Crystal record: Ni2GeSi (Pm)

The starting structure is that of NiSi (Pmmn), with 1/2 of the Si replaced by Ge in one ordered arrangement.

The geometry is from PBE (VASP, 500 eV cutoff) under symmetry constraints. Values from the machine-learned potential PET-OMat-S follow a separate relaxation.

Computing times, on virtual CPUs of a shared server
Method | k-points | One run
PBE (VASP) | 5×10×4 | 3.4 min on 6 CPUs
LAK (VASP) | 5×10×4 | 8 min on 16 CPUs
PET-OMat-S | n/a | under 1 s on 1 CPU
One run is the wall time to compute the 12-atom cell from scratch, at fixed geometry with those k-points, plus any analysis of its bands, orbitals and charges, which differs between methods.

The density of states is a broadened average over interpolated bands, and can be 20% or more from the value at the Fermi level itself. The properties listed below are for a state with no moment on Ni.

Property | PBE | PET-OMat-S
Formation energy (eV/atom) | −0.323 | −0.322
Volume per atom (Å³) | 12.58 | 12.42
Bulk modulus (GPa) | n/a | 148
Density of states within 0.4 eV of E_F (states/eV per atom) | 0.33 | n/a

It has no band gap in PBE, and the states at the Fermi level are mainly Ni d.

At 0 K, PET-OMat-S finds no imaginary vibration in a supercell of 24 atoms.

Monoclinic, Pm (No. 6), with a = 5.785 Å, b = 3.219 Å, c = 8.113 Å, β = 92.2°
Si 1a (0.897, 0, 0.058), 1a (0.219, 0, 0.381), 1b (0.273, 1/2, 0.117)
Ni 1a (0.551, 0, 0.212), 1b (0.940, 1/2, 0.274), 1a (0.899, 0, 0.545), 1b (0.262, 1/2, 0.604), 1a (0.237, 0, 0.902), 1b (0.614, 1/2, 0.961)
Ge 1b (0.604, 1/2, 0.440), 1b (0.948, 1/2, 0.783), 1a (0.555, 0, 0.724)